Crystal record: Bi2As2STe5 (R3m)

This crystal was derived from Bi2Sb2STe5 (R3m; itself made from Bi2Te3 by substitution) by replacing Sb by As.

How was it computed?
Our DFT code relaxed the cell in r2SCAN+rVV10, with our DFT code's soft PAW datasets, plane waves to 500 eV, Gaussian smearing of 0.1 eV. That geometry also served for the hybrid HSE06 (our DFT code). A copy was also relaxed with rVV10 (our DFT code).

Computing times, on virtual CPUs of a shared AMD EPYC server
Method | k-points | One run
r2SCAN+rVV10 (our DFT code) | 8×8×8 | 2.2 min on 2 CPUs
rVV10 (our DFT code) | 8×8×8 | 3.1 min on 1 CPU
M11-L (VASP) | 8×8×8 | not given
r2SCAN+SOC (our DFT code) | 8×8×8 | 2 min on 6 CPUs
HISS (our DFT code) | 5×5×5 | 54 s on 8 CPUs
HSE06 (our DFT code) | 8×8×8 | 2.7 min on 16 CPUs
One run is the wall time to compute the 10-atom cell from scratch, at fixed geometry with those k-points, plus any analysis of its bands, orbitals and charges, which differs between methods.

Spin-orbit coupling is left out of the properties listed below, though the crystal holds Bi and Te. The formation energy's elemental references include the S8 molecule.

What does the calculation predict?
Band gap (eV): r2SCAN+rVV10 gives 0.53, HSE06 gives 0.69, rVV10 gives 0.18
Formation energy (eV/atom): r2SCAN+rVV10 gives −0.133, rVV10 gives −0.131
Volume per atom (Å³): r2SCAN+rVV10 gives 29.86, rVV10 gives 31.04
Harmonic-mean electron mass (m_e): r2SCAN+rVV10 gives 0.142, HSE06 gives 0.135
Harmonic-mean hole mass (m_e): r2SCAN+rVV10 gives 0.32, HSE06 gives 0.34

In r2SCAN+rVV10 the gap is nearly direct; the valence edge is mainly Te p; the conduction edge is mainly As p and Bi p.

What is known of its stability?
At 0 K, r2SCAN+rVV10 finds no imaginary vibration at the zone centre.

Where are the atoms?
Trigonal, R3m (No. 160, hexagonal axes), with a = 4.163 Å, c = 59.689 Å
S 3a (0, 0, 0.1072)
As 3a (0, 0, 0.7027), 3a (0, 0, 0.1967)
Te 3a (0, 0, 0.6053), 3a (0, 0, 0.0053), 3a (0, 0, 0.8890), 3a (0, 0, 0.4993), 3a (0, 0, 0.3945)
Bi 3a (0, 0, 0.7969), 3a (0, 0, 0.3030)